Relaxed structures from a DFT study of interstitial Ni in La2O3 (P-3m1)

They can include metastable forms and reference structures, such as a clean host or a free molecule. Learned potentials proposed many of the starting structures, and made any amorphous part.

A periodic cell (La24NiO36, charge +2), relaxed in r2SCAN:
61
Lattice="7.8705 0 -6.1266 -3.9353 6.8161 -6.1266 3.9353 6.8161 6.1266" pbc="T T T"
O 5.85 5.632 -8.275
O 3.949 9.064 -8.33
O 1.892 5.666 -8.22
La 2.056 7.919 -7.688
La 3.898 4.499 -7.625
La 5.842 7.908 -7.557
O 3.859 6.857 -6.156
O 5.977 10.171 -6.234
O 5.924 3.326 -6.103
O -3.899 6.824 -6.082
O -0.057 6.941 -5.607
La 0.015 9.534 -5.335
La 1.938 5.599 -4.7
La 5.968 5.652 -4.677
La 3.976 2.235 -4.642
La 7.899 2.251 -4.631
La -2.056 5.601 -4.624
La 3.872 9.028 -4.616
La 7.848 9.069 -4.614
La 5.897 12.475 -4.63
O -0.047 4.468 -4.019
O 3.956 4.52 -4.036
O 7.885 4.514 -3.95
O 1.811 7.946 -3.974
O 5.871 7.938 -4.023
O 5.902 1.108 -3.93
O -1.884 7.908 -3.91
O 3.968 11.296 -3.949
O 7.798 11.327 -3.914
Ni -0.038 7.676 -3.787
O 1.947 5.667 -2.287
O 5.954 5.694 -2.26
O -0.026 8.854 -2.319
O 0.008 2.238 -2.185
O 9.882 5.665 -2.174
O 3.904 9.026 -2.215
O 7.873 9.059 -2.166
O 2.004 12.47 -2.132
O 3.942 2.294 -1.887
La 3.955 4.708 -1.702
La -0.017 4.528 -1.561
La -0.001 11.225 -1.607
La 1.883 1.089 -1.531
La 7.909 4.525 -1.533
La 5.911 7.936 -1.545
La 9.846 7.938 -1.518
La 3.914 11.228 -1.542
La 1.977 7.904 -1.449
O 3.959 6.808 -0.113
O 1.859 10.144 -0.105
O 1.857 3.496 -0.003
O 6.027 3.522 -0.012
O 0.017 6.756 0.011
O 7.879 6.807 0.046
O 5.883 10.163 -0.024
La 1.927 5.7 1.512
La 5.995 5.703 1.503
La 3.959 9.041 1.503
O 3.97 4.576 2.095
O 1.971 7.957 2.145
O 5.949 7.956 2.206

A periodic cell (La24NiO36, charge +2, atomic moments summing to 2 μB), relaxed in r2SCAN:
61
Lattice="7.8705 0 -6.1266 -3.9353 6.8161 -6.1266 3.9353 6.8161 6.1266" pbc="T T T"
Ni 3.936 6.817 -9.192
O 2.188 5.805 -8.294
O 5.682 5.813 -8.292
O 3.934 8.83 -8.288
La 6.005 8.011 -7.451
La 3.935 4.431 -7.449
La 1.868 8.01 -7.45
O 1.981 3.438 -6.166
O 7.842 6.816 -6.165
O 1.976 10.194 -6.164
O 5.905 3.412 -6.127
O 0.003 6.818 -6.128
O 5.904 10.225 -6.128
O 3.936 6.808 -5.89
La 7.874 2.388 -4.806
La -1.866 5.626 -4.809
La 5.801 12.44 -4.806
La 4.013 2.198 -4.563
La 2.015 5.682 -4.559
La 5.878 5.719 -4.559
La 3.916 9.048 -4.558
La -0.097 9.061 -4.561
La 7.895 9.193 -4.557
O 6.125 1.006 -3.966
O -2.186 7.832 -3.963
O 7.874 11.624 -3.97
O 3.952 4.483 -3.933
O 7.856 4.521 -3.941
O -0.013 4.573 -3.942
O 1.911 7.968 -3.935
O 5.95 7.994 -3.936
O 3.962 11.358 -3.946
O 3.949 2.245 -2.191
O -0.018 2.337 -2.198
O 9.794 5.639 -2.191
O -0.027 9.095 -2.185
O 7.888 9.115 -2.187
O 2.027 12.486 -2.196
O 1.956 5.677 -2.133
O 5.916 5.67 -2.133
O 3.941 9.101 -2.134
La 1.921 1.138 -1.573
La 7.847 4.442 -1.57
La -0.077 4.623 -1.57
La 9.863 7.916 -1.568
La 0.023 11.404 -1.573
La 4.034 11.391 -1.573
La 3.928 4.536 -1.494
La 5.917 7.948 -1.492
La 1.966 7.964 -1.494
O 1.955 3.382 0.035
O 3.937 6.818 -0.002
O 7.898 6.817 0.034
O 1.958 10.256 0.033
La 1.957 5.685 1.49
La 5.905 5.675 1.49
La 3.942 9.098 1.488
O 3.934 4.533 2.131
O 1.955 7.962 2.131
O 5.914 7.962 2.129
O 3.938 6.831 5.885

A periodic cell (La24NiO36, charge +4), relaxed in r2SCAN:
61
Lattice="7.8705 0 -6.1266 -3.9353 6.8161 -6.1266 3.9353 6.8161 6.1266" pbc="T T T"
Ni 3.937 6.818 -9.193
O 2.402 5.926 -8.301
O 5.477 5.934 -8.304
O 3.934 8.595 -8.303
La 3.938 4.427 -7.299
La 1.868 8.011 -7.3
La 6.005 8.013 -7.298
O 1.948 3.497 -6.171
O 7.809 6.764 -6.167
O 2.047 10.198 -6.167
O 5.906 3.413 -6.128
O 0.004 6.817 -6.126
O 5.904 10.226 -6.129
O 3.938 6.816 -5.775
La 7.868 2.391 -4.955
La -1.863 5.623 -4.959
La 5.804 12.437 -4.957
La 4.039 2.18 -4.516
La 2.012 5.677 -4.518
La 5.885 5.721 -4.518
La -0.13 9.048 -4.518
La 3.911 9.052 -4.517
La 7.9 9.222 -4.517
O 6.323 0.887 -3.954
O -2.398 7.709 -3.959
O 7.878 11.853 -3.956
O 3.952 4.452 -3.92
O 7.857 4.453 -3.938
O -0.073 4.603 -3.94
O 1.881 7.984 -3.922
O 5.975 8.012 -3.918
O 4.022 11.395 -3.94
O 4.008 2.214 -2.189
O -0.019 2.365 -2.212
O 9.772 5.62 -2.212
O -0.087 9.058 -2.191
O 7.886 9.18 -2.188
O 2.057 12.474 -2.209
O 1.943 5.658 -2.108
O 5.935 5.672 -2.108
O 3.928 9.125 -2.109
La 1.923 1.146 -1.612
La 7.841 4.417 -1.609
La -0.102 4.639 -1.612
La 9.858 7.91 -1.612
La 0.03 11.4 -1.613
La 4.067 11.404 -1.612
La 3.933 4.529 -1.472
La 1.955 7.966 -1.474
La 5.918 7.96 -1.47
O 1.983 3.33 0.037
O 3.937 6.819 -0.001
O 7.932 6.869 0.034
O 1.891 10.249 0.033
La 1.953 5.675 1.469
La 5.916 5.674 1.468
La 3.937 9.104 1.468
O 3.948 4.51 2.103
O 1.932 7.961 2.105
O 5.929 7.983 2.104
O 3.933 6.818 5.77

A periodic cell (La24NiO36), relaxed in r2SCAN:
61
Lattice="7.8705 0 -6.1266 -3.9353 6.8161 -6.1266 3.9353 6.8161 6.1266" pbc="T T T"
Ni 4.854 6.303 -9.331
O 1.975 5.645 -8.272
O 3.942 9.154 -8.225
La 1.977 7.944 -7.636
La 3.852 4.43 -7.469
O 5.811 5.757 -7.519
La 5.951 8.116 -7.466
O 5.868 3.171 -6.103
O 0.039 6.897 -6.11
O 6.046 10.335 -6.127
O 3.643 6.96 -5.96
La -1.847 5.63 -5.175
La 5.872 5.691 -4.714
La 3.957 2.233 -4.617
La 7.863 2.211 -4.579
La 1.931 5.746 -4.587
La -0.069 9.084 -4.596
La 3.852 9.07 -4.635
La 7.912 9.13 -4.564
La 6.01 12.491 -4.587
O 3.916 4.545 -4.059
O 7.816 4.546 -4.052
O 5.89 7.954 -4.081
O -0.114 4.613 -3.956
O 3.964 11.38 -3.994
O 5.876 1.108 -3.938
O 1.886 7.991 -3.896
O -1.986 7.83 -3.801
O 8.02 11.44 -3.789
O -0.004 2.34 -2.219
O 3.93 2.296 -2.202
O 5.855 5.672 -2.246
O 9.768 5.68 -2.249
O -0.018 9.148 -2.176
O 3.935 9.071 -2.235
O 7.822 9.059 -2.167
O 1.934 5.655 -2.147
O 1.996 12.5 -2.087
La 1.94 1.214 -1.586
La 5.867 7.911 -1.552
La 3.993 11.308 -1.619
La -0.075 11.415 -1.606
La 3.928 4.54 -1.538
La -0.052 4.551 -1.525
La 7.824 4.605 -1.544
La 1.948 7.969 -1.499
La 9.844 7.957 -1.512
O 5.82 10.192 -0.057
O 1.942 3.309 0.003
O 5.848 3.452 0.013
O 3.952 6.832 -0.043
O 7.8 6.794 -0.037
O 1.999 10.163 0.004
O 0.179 7 0.054
La 1.922 5.722 1.47
La 5.902 5.675 1.498
La 3.933 9.112 1.493
O 3.908 4.575 2.128
O 5.885 7.945 2.155
O 1.997 7.977 2.185
O 3.867 6.843 5.955

A periodic cell (La24NiO36, charge -2), relaxed in r2SCAN:
61
Lattice="7.8705 0 -6.1266 -3.9353 6.8161 -6.1266 3.9353 6.8161 6.1266" pbc="T T T"
O 3.934 9.097 -8.298
O 5.778 5.533 -8.201
O 1.95 5.668 -8.25
La 5.934 7.875 -7.741
La 3.868 4.466 -7.629
La 1.984 7.935 -7.603
O -0.005 6.84 -6.237
O 5.808 3.275 -6.096
O 3.924 6.797 -6.123
O 7.868 6.823 -6.1
O 5.812 10.394 -6.087
La 7.778 2.29 -4.659
La 5.894 5.707 -4.686
La 7.893 9.094 -4.688
La 3.991 9.171 -4.655
La 3.944 2.267 -4.605
La -1.964 5.634 -4.597
La 2.021 5.729 -4.601
La -0.057 9.077 -4.578
La 5.88 12.507 -4.603
O 0.068 4.4 -4.076
O -2.15 7.982 -4.069
O 2.083 8.098 -4.067
O 3.969 4.539 -3.973
O 7.855 4.554 -4.037
O 5.911 7.971 -4.035
O 7.836 11.348 -3.982
O 5.88 1.121 -3.89
O 3.919 11.401 -3.886
Ni 0.01 6.762 -3.302
O 5.941 5.713 -2.261
O 9.799 5.715 -2.264
O 7.87 9.049 -2.265
O -0.001 2.277 -2.176
O 3.937 9.103 -2.158
O 3.965 2.28 -2.134
O 2.164 5.659 -2.062
O 1.952 12.532 -2.126
O -0.08 9.288 -2.05
La 7.876 4.546 -1.556
La 0.057 4.609 -1.601
La 1.873 7.979 -1.616
La 5.895 7.956 -1.557
La 9.836 7.97 -1.558
La 1.99 1.178 -1.479
La 4.043 4.533 -1.493
La 3.897 11.375 -1.477
La -0.043 11.475 -1.499
O 5.991 3.537 -0.056
O 1.988 3.406 -0.003
O 4.105 6.81 0.039
O 7.87 6.825 0
O 11.656 6.833 -0.042
O 5.981 10.106 -0.043
O 1.95 10.262 0.008
La 1.958 5.667 1.443
La 5.904 5.702 1.524
La 3.969 9.019 1.466
O 3.93 4.572 2.146
O 1.975 7.946 2.087
O 5.932 7.954 2.231

A periodic cell (La24NiO36, charge -1, atomic moments summing to 0.6 μB), relaxed in r2SCAN:
61
Lattice="7.8705 0 -6.1266 -3.9353 6.8161 -6.1266 3.9353 6.8161 6.1266" pbc="T T T"
Ni 4.744 6.366 -9.23
O 1.885 5.585 -8.264
O 3.934 9.254 -8.21
La 2.04 7.888 -7.674
La 3.861 4.484 -7.494
O 5.882 5.719 -7.471
La 5.909 8.083 -7.5
O 5.891 3.161 -6.096
O 0.045 6.876 -6.114
O 6.039 10.352 -6.111
O 3.656 6.95 -5.961
La -1.869 5.645 -5.086
La 5.88 5.684 -4.739
La 3.857 9.078 -4.655
La 3.937 2.241 -4.644
La 7.856 2.182 -4.55
La 1.925 5.745 -4.605
La -0.053 9.085 -4.622
La 7.917 9.123 -4.597
La 6.033 12.485 -4.553
O 3.916 4.545 -4.075
O 7.827 4.556 -4.062
O 5.895 7.956 -4.103
O 5.824 1.115 -3.962
O 3.94 11.375 -4.003
O -0.107 4.608 -3.928
O -1.935 7.813 -3.871
O 1.891 7.991 -3.905
O 8.07 11.402 -3.848
O 5.851 5.692 -2.259
O 3.926 9.053 -2.258
O 0.011 2.32 -2.208
O 3.945 2.29 -2.204
O 1.96 5.655 -2.164
O 9.779 5.697 -2.241
O -0.03 9.139 -2.184
O 7.821 9.076 -2.183
O 1.966 12.502 -2.107
La 1.964 1.2 -1.57
La 5.87 7.932 -1.562
La 3.936 11.286 -1.598
La -0.083 11.399 -1.584
La -0.012 4.534 -1.497
La 3.946 4.529 -1.55
La 7.824 4.647 -1.527
La 1.935 7.965 -1.5
La 9.843 7.974 -1.494
O 7.766 6.834 -0.064
O 1.966 3.32 -0.014
O 5.846 3.495 0.03
O 3.954 6.839 -0.032
O 2.004 10.152 -0.021
O 5.788 10.185 -0.03
O 0.213 6.975 0.064
La 1.93 5.728 1.47
La 5.894 5.678 1.495
La 3.932 9.116 1.498
O 3.904 4.574 2.142
O 5.881 7.948 2.171
O 2.002 7.98 2.203
O 3.874 6.832 5.987

A periodic cell (La24NiO36, charge +1, atomic moments summing to 0.9 μB), relaxed in r2SCAN:
61
Lattice="7.8705 0 -6.1266 -3.9353 6.8161 -6.1266 3.9353 6.8161 6.1266" pbc="T T T"
Ni 4.76 6.357 -9.425
O 1.981 5.656 -8.307
O 3.95 9.152 -8.221
O 5.785 5.772 -7.887
La 1.986 7.941 -7.638
La 3.853 4.453 -7.465
La 5.952 8.103 -7.464
O 5.893 3.304 -6.116
O 0.06 6.867 -6.106
O 6.037 10.319 -6.128
O 3.731 6.898 -5.983
La -1.767 5.573 -5.239
La 5.868 5.707 -4.652
La 3.966 2.225 -4.596
La 7.868 2.313 -4.609
La 1.951 5.725 -4.574
La 3.851 9.05 -4.629
La -0.063 9.079 -4.599
La 7.901 9.149 -4.558
La 5.915 12.49 -4.639
O 3.92 4.526 -4.013
O -0.097 4.593 -3.976
O 7.831 4.585 -3.997
O 5.898 7.975 -4.034
O 3.93 11.352 -4.001
O 5.93 1.121 -3.947
O -2.028 7.833 -3.851
O 1.896 7.971 -3.901
O 7.989 11.474 -3.849
O -0.012 2.323 -2.198
O 3.941 2.277 -2.186
O 5.862 5.682 -2.22
O 9.789 5.705 -2.212
O -0.029 9.13 -2.18
O 3.922 9.051 -2.224
O 7.837 9.084 -2.15
O 1.931 5.647 -2.131
O 1.996 12.495 -2.03
La 1.944 1.222 -1.57
La 4.021 11.29 -1.645
La -0.078 11.393 -1.586
La 3.928 4.537 -1.519
La -0.078 4.568 -1.539
La 7.832 4.599 -1.524
La 5.866 7.93 -1.533
La 1.934 7.954 -1.495
La 9.835 7.974 -1.506
O 5.844 10.196 -0.07
O 1.942 3.304 0.035
O 5.833 3.442 0.025
O 3.949 6.836 -0.002
O 7.856 6.795 0
O 11.761 6.821 -0.017
O 0.072 6.944 0.025
O 2.004 10.15 0.005
La 1.932 5.728 1.485
La 5.882 5.67 1.507
La 3.93 9.086 1.503
O 3.904 4.571 2.151
O 5.898 7.943 2.167
O 1.971 7.975 2.187

A periodic cell (La24NiO36, charge +3, atomic moments summing to 0.9 μB), relaxed in r2SCAN:
61
Lattice="7.8705 0 -6.1266 -3.9353 6.8161 -6.1266 3.9353 6.8161 6.1266" pbc="T T T"
O 3.97 9.045 -8.362
O 5.847 5.661 -8.304
O 1.89 5.67 -8.218
La 2.063 7.93 -7.715
La 3.901 4.504 -7.641
La 5.821 7.909 -7.487
O 5.948 10.151 -6.218
O 5.967 3.338 -6.096
O -3.863 6.822 -6.065
O 3.84 6.883 -6.144
O -0.053 6.966 -5.562
La 0.019 9.562 -5.415
La 3.968 2.226 -4.656
La 7.88 2.273 -4.653
La -2.076 5.565 -4.656
La 1.95 5.565 -4.746
La 5.984 5.643 -4.671
La 3.882 9.039 -4.607
La 7.843 9.061 -4.599
La 5.888 12.475 -4.638
O 3.955 4.52 -4.061
O 5.903 1.114 -3.953
O -0.048 4.485 -4.033
O 5.866 7.934 -4.019
O 3.966 11.291 -3.95
O 7.895 4.511 -3.939
O -1.784 7.939 -3.895
O 1.722 7.983 -3.949
O 7.792 11.322 -3.918
Ni -0.03 7.672 -3.736
O 1.937 5.709 -2.332
O 5.953 5.687 -2.26
O -0.025 8.813 -2.259
O 0.005 2.247 -2.191
O 9.898 5.66 -2.159
O 3.888 9.009 -2.213
O 7.873 9.061 -2.153
O 2.001 12.464 -2.135
O 3.937 2.303 -1.893
La 3.938 4.73 -1.74
La -0.018 4.541 -1.57
La 0.004 11.219 -1.614
La 3.916 11.221 -1.555
La 1.873 1.088 -1.55
La 7.913 4.517 -1.533
La 5.912 7.926 -1.542
La 9.845 7.937 -1.519
La 1.995 7.899 -1.359
O 3.941 6.786 -0.114
O 1.856 10.159 -0.081
O 1.86 3.506 -0.013
O 6.038 3.499 -0.017
O 0.018 6.738 0.021
O 7.872 6.798 0.042
O 5.874 10.178 -0.016
La 1.936 5.688 1.53
La 5.991 5.697 1.498
La 3.958 9.05 1.512
O 3.977 4.537 2.095
O 1.971 7.951 2.143
O 5.943 7.949 2.195

A periodic cell (La24NiO36, charge +3, atomic moments summing to 2.8 μB), relaxed in r2SCAN:
61
Lattice="7.8705 0 -6.1266 -3.9353 6.8161 -6.1266 3.9353 6.8161 6.1266" pbc="T T T"
O 1.975 5.618 -8.41
O 3.96 8.967 -8.409
O 5.815 5.719 -8.251
La 1.967 7.859 -7.809
La 3.888 4.484 -7.712
La 5.622 7.888 -7.302
O 0.025 6.812 -6.226
O 5.989 3.332 -6.099
O 1.959 3.486 -6.135
O -3.752 6.851 -6.102
O 3.702 6.934 -6.137
O 5.67 10.157 -6.097
O 7.933 6.531 -5.992
La 0.006 9.338 -5.481
La 7.866 2.227 -4.692
La 3.94 2.259 -4.687
La -2.011 5.627 -4.66
La 6.018 5.586 -4.656
La 1.934 5.68 -4.739
La 7.857 9.026 -4.671
La 5.86 12.426 -4.702
La 3.856 9.106 -4.55
O 5.88 1.087 -4.066
O 3.919 4.561 -4.087
O 5.868 7.92 -4.082
O -0.011 4.608 -3.963
O 3.905 11.34 -3.958
O 7.856 11.291 -4.049
O 7.909 4.438 -3.9
O -1.623 8.013 -3.83
O 1.601 8.093 -3.825
Ni -0.014 7.957 -3.157
O 5.945 5.67 -2.273
O 1.968 5.815 -2.262
O 1.916 12.454 -2.261
O -0.01 2.289 -2.224
O 3.915 9.013 -2.155
O 7.896 9.046 -2.235
O 3.916 2.326 -2.099
O 9.917 5.654 -2.124
La 3.924 4.688 -1.757
La 1.904 1.062 -1.64
La 5.956 7.894 -1.569
La 9.857 7.946 -1.567
O -0.031 8.86 -1.586
La 0.05 11.293 -1.574
La 7.884 4.479 -1.518
La 0 4.594 -1.527
La 3.922 11.354 -1.538
La 2.179 7.881 -1.133
O 5.979 3.43 -0.054
O 4 6.707 -0.1
O 7.824 6.786 -0.055
O 1.897 3.452 -0.046
O 2.049 10.313 -0.007
La 5.896 5.654 1.443
La 3.98 9.169 1.529
La 1.952 5.58 1.558
O 2.007 7.927 2.03
O 3.952 4.309 2.136
O 5.911 7.945 2.102

A periodic cell (La24NiO36, charge +4), relaxed in r2SCAN:
61
Lattice="7.8705 0 -6.1266 -3.9353 6.8161 -6.1266 3.9353 6.8161 6.1266" pbc="T T T"
O 4.472 9.131 -8.344
O 1.958 5.714 -8.249
O 5.922 5.792 -8.244
La 2.197 7.986 -7.807
La 3.94 4.55 -7.587
La 5.917 7.755 -7.049
O 3.825 6.879 -6.192
O 5.967 3.458 -6.084
O -3.776 6.791 -6.085
O -0.107 6.813 -6.069
O 2.147 10.196 -6.129
O 5.893 10.294 -5.85
La 0.192 9.052 -5.13
La 7.782 2.198 -5.049
La 3.947 2.258 -4.651
La 1.975 5.709 -4.69
La 6.065 5.502 -4.504
La -1.939 5.846 -4.486
La 3.95 9.096 -4.501
La 7.897 9.163 -4.525
La 5.893 12.43 -4.536
O 5.942 7.823 -4.074
O -1.887 8.389 -4.122
O 6.006 1.162 -4.022
O -0.031 4.538 -4.03
O 3.987 4.564 -4.04
O 1.873 8.038 -3.962
O 8.355 4.186 -3.87
O 3.921 11.347 -3.851
O 7.945 11.406 -3.875
Ni -1.915 9.939 -3.098
O 1.99 5.781 -2.296
O 1.905 12.462 -2.251
O -0.029 2.219 -2.152
O 6.036 5.599 -2.216
O 4.077 2.245 -2.145
O 9.868 5.578 -2.078
O 3.91 9.011 -2.089
O 7.864 9.061 -2.115
O -0.496 9.177 -2.127
La 2.02 1.137 -1.608
La 0.076 4.545 -1.611
La 3.892 4.588 -1.63
La 9.821 7.889 -1.597
La 1.818 8.028 -1.616
La 5.905 7.906 -1.502
La 3.92 11.354 -1.465
La 7.9 4.566 -1.279
La 0.082 11.433 -1.291
O 2.017 3.505 -0.343
O 1.828 10.129 -0.107
O 0.114 6.699 -0.003
O 5.909 10.203 -0.008
O 4.013 6.615 0.089
O 7.784 6.725 0.076
La 2.029 5.763 1.34
La 5.92 5.685 1.52
La 3.954 9.091 1.479
O 5.922 7.964 2.142
O 1.98 7.943 2.184
O 3.484 4.129 2.277

A periodic cell (La24NiO36, charge +4), relaxed in r2SCAN:
61
Lattice="7.8705 0 -6.1266 -3.9353 6.8161 -6.1266 3.9353 6.8161 6.1266" pbc="T T T"
O 1.917 5.126 -8.36
O 5.877 5.661 -8.313
O 3.854 9.007 -8.217
La 1.908 7.754 -7.743
La 5.972 7.977 -7.732
La 4.035 4.549 -7.425
O 5.941 10.27 -6.435
O 5.781 3.263 -6.198
O 0.093 6.797 -6.167
O 3.906 6.7 -6.12
O 7.723 6.886 -6.025
O 2.059 3.426 -5.777
La 3.791 9 -5.162
La 7.988 9.05 -4.858
La 5.925 12.524 -4.863
La 0.011 9.089 -4.664
La 7.838 2.26 -4.63
La 3.949 2.341 -4.49
La -2.059 5.649 -4.519
La 1.994 5.636 -4.512
La 5.901 5.855 -4.508
O 7.797 4.543 -4.037
O -0.07 4.561 -3.965
O -1.986 7.93 -4.018
O 2.079 8.006 -3.996
O 5.782 8.464 -4.005
O 7.708 11.245 -4.019
O 5.895 1.007 -3.91
O 4.278 10.969 -3.922
O 4.025 4.594 -3.842
Ni 5.749 10.092 -3.044
O 9.822 5.712 -2.271
O 7.335 9.285 -2.253
O 5.926 5.82 -2.167
O 0.084 9.053 -2.243
O 0.019 2.269 -2.13
O 3.978 2.259 -2.083
O 1.944 5.725 -2.099
O 4.386 9.273 -2.053
O 2.051 12.429 -2.113
La 7.888 4.541 -1.626
La 2.137 8.025 -1.637
La -0.061 11.347 -1.597
La 1.968 1.126 -1.469
La 0.007 4.547 -1.477
La 9.837 7.967 -1.535
La 3.962 4.57 -1.441
La 3.842 11.412 -1.091
La 5.964 7.796 -1.016
O 11.699 6.833 -0.057
O 3.879 6.925 -0.063
O 1.953 3.407 0.012
O 7.929 6.686 0.004
O 2.03 10.1 -0.029
O 5.922 3.535 0.054
La 1.958 5.696 1.465
La 3.973 9.059 1.618
La 6.049 5.517 1.673
O 3.966 4.575 2.114
O 5.95 7.825 2.158
O 1.917 8.001 2.239

A periodic cell (La24NiO36, charge +1, atomic moments summing to 1 μB), relaxed in r2SCAN:
61
Lattice="7.8705 0 -6.1266 -3.9353 6.8161 -6.1266 3.9353 6.8161 6.1266" pbc="T T T"
O 5.876 5.648 -8.294
O 1.939 5.652 -8.276
O 3.925 9.063 -8.315
La 3.929 4.502 -7.653
La 2.008 7.897 -7.677
La 5.845 7.926 -7.597
O 3.896 6.82 -6.164
O 5.9 10.213 -6.18
O 5.89 3.34 -6.125
O 7.87 6.75 -6.095
O -0.015 6.787 -5.909
La -0.004 9.412 -5.153
La -2.022 5.607 -4.661
La 1.972 5.617 -4.694
La 5.94 5.661 -4.66
La 3.963 2.247 -4.613
La 7.894 2.238 -4.62
La 3.888 9.059 -4.616
La 7.852 9.063 -4.634
La 5.898 12.465 -4.637
O -0.015 4.494 -3.986
O 3.959 4.52 -3.997
O 7.867 4.502 -3.961
O -1.916 7.906 -3.964
O 1.883 7.927 -3.983
O 5.875 7.943 -4.013
O 3.942 11.331 -3.962
O 7.83 11.32 -3.958
O 5.902 1.108 -3.943
Ni -0.015 7.521 -3.66
O 0.007 2.244 -2.173
O 1.959 5.681 -2.226
O 5.937 5.695 -2.23
O 9.848 5.662 -2.189
O -0.017 8.963 -2.188
O 3.924 9.071 -2.205
O 7.873 9.057 -2.199
O 1.969 12.471 -2.168
O 3.937 2.286 -1.98
La -0.009 4.535 -1.556
La 3.95 4.662 -1.643
La -0.017 11.272 -1.586
La 1.917 1.085 -1.536
La 7.889 4.527 -1.535
La 2 7.948 -1.478
La 9.838 7.934 -1.526
La 5.908 7.951 -1.545
La 3.918 11.306 -1.537
O 3.963 6.833 -0.084
O 1.94 10.199 -0.051
O 1.9 3.468 0.008
O 5.964 3.498 0.003
O 7.867 6.816 0.02
O 5.91 10.181 -0.014
O 0.003 13.61 -0.006
La 1.914 5.693 1.502
La 5.955 5.702 1.495
La 3.948 9.064 1.507
O 3.943 4.579 2.102
O 1.97 7.954 2.137
O 5.93 7.955 2.194

A periodic cell (La24NiO36), relaxed in r2SCAN:
61
Lattice="7.8705 0 -6.1266 -3.9353 6.8161 -6.1266 3.9353 6.8161 6.1266" pbc="T T T"
O 2.022 5.709 -8.286
O 5.898 5.669 -8.303
O 3.908 9.077 -8.33
La 5.924 7.941 -7.676
La 3.96 4.516 -7.639
La 1.963 7.967 -7.63
Ni 5.923 11.061 -6.887
O 5.87 3.411 -6.15
O 0.044 6.832 -6.097
O 3.964 6.805 -6.079
O -3.784 6.867 -6.132
O 5.924 9.625 -5.842
La 5.821 5.711 -4.651
La 3.925 2.291 -4.628
La 7.89 2.274 -4.627
La -1.96 5.69 -4.612
La 1.934 5.68 -4.623
La 3.956 9.037 -4.573
La 0.029 9.076 -4.611
La 5.948 12.53 -4.567
La 7.856 9.007 -4.547
O 5.902 1.149 -4
O 3.884 4.53 -3.972
O 7.8 4.565 -3.996
O -1.943 7.973 -3.978
O 4.001 11.349 -3.99
O 7.885 11.328 -3.96
O -0.017 4.521 -3.95
O 1.958 7.93 -3.949
O 5.914 7.884 -3.819
O 2.155 12.596 -2.253
O 3.941 2.277 -2.18
O 1.916 5.674 -2.18
O 5.724 5.715 -2.18
O 0.047 9.103 -2.189
O 3.918 9.097 -2.155
O -0.023 2.267 -2.137
O 9.856 5.585 -2.093
O 7.901 9.061 -2.121
La 7.551 4.544 -1.618
La 0.356 11.375 -1.611
La 1.977 1.18 -1.509
La -0.031 4.546 -1.497
La 3.836 4.541 -1.495
La 1.968 7.923 -1.494
La 9.843 7.902 -1.466
La 5.88 7.979 -1.468
La 4.033 11.349 -1.509
O 5.884 3.402 -0.086
O 2.039 10.279 -0.063
O 1.965 3.442 0.014
O 0.001 6.828 -0.005
O 3.854 6.838 0.013
O 7.752 6.864 -0.003
O 5.885 10.251 -0.048
La 5.995 5.729 1.46
La 3.901 9.077 1.54
La 1.985 5.636 1.555
O 4.037 4.568 2.126
O 5.875 7.999 2.142
O 1.989 7.872 2.244

A periodic cell (La24NiO36, charge -1, atomic moments summing to 0.5 μB), relaxed in r2SCAN:
61
Lattice="7.8705 0 -6.1266 -3.9353 6.8161 -6.1266 3.9353 6.8161 6.1266" pbc="T T T"
O 1.962 5.65 -8.291
O 5.824 5.665 -8.28
O 3.906 9.009 -8.265
La 3.916 4.507 -7.645
La 1.937 7.919 -7.605
La 5.869 7.926 -7.6
O 5.856 3.394 -6.097
O 7.696 6.713 -6.107
O 0.002 6.83 -6.138
O 3.902 6.786 -6.059
O 5.836 10.166 -6.067
O 1.966 3.497 -6.043
La 7.814 2.179 -4.611
La 3.976 2.266 -4.62
La -2.02 5.682 -4.609
La 2.018 5.736 -4.582
La 5.862 5.659 -4.62
La -0.025 9.032 -4.601
La 3.959 9.09 -4.578
La 7.876 9.063 -4.634
La 5.85 12.465 -4.617
O 7.827 11.334 -3.978
O 5.878 1.077 -3.927
O 7.745 4.396 -3.895
O 3.911 4.531 -3.925
O -0.005 4.735 -3.865
O -1.991 7.933 -3.93
O 1.971 7.987 -3.948
O 5.916 7.95 -3.95
O 3.913 11.349 -3.929
O 5.945 5.647 -2.25
O 7.921 9.074 -2.2
O 3.945 2.253 -2.141
O 0 2.394 -2.113
O 9.75 5.58 -2.096
O 1.986 5.713 -2.11
O -0.026 9.054 -2.096
O 3.962 9.089 -2.132
O 1.97 12.51 -2.118
La 9.888 7.902 -1.581
La 1.954 1.154 -1.529
La 3.972 4.535 -1.51
La 5.957 7.887 -1.527
La 1.966 7.989 -1.509
La 0 11.363 -1.511
La 3.924 11.366 -1.489
La 7.784 4.463 -1.441
La -0.026 4.641 -1.449
O 4.412 6.551 -0.224
O 5.908 3.386 -0.041
O 7.863 6.815 0.009
O 11.771 6.82 0.008
O 1.974 10.389 0.02
O 1.921 3.365 0.105
Ni 3.2 7.233 0.918
La 1.826 5.385 1.637
La 5.856 5.721 1.593
La 4.081 9.364 1.608
O 1.937 7.936 2.142
O 3.947 4.402 2.215
O 5.988 8.028 2.2
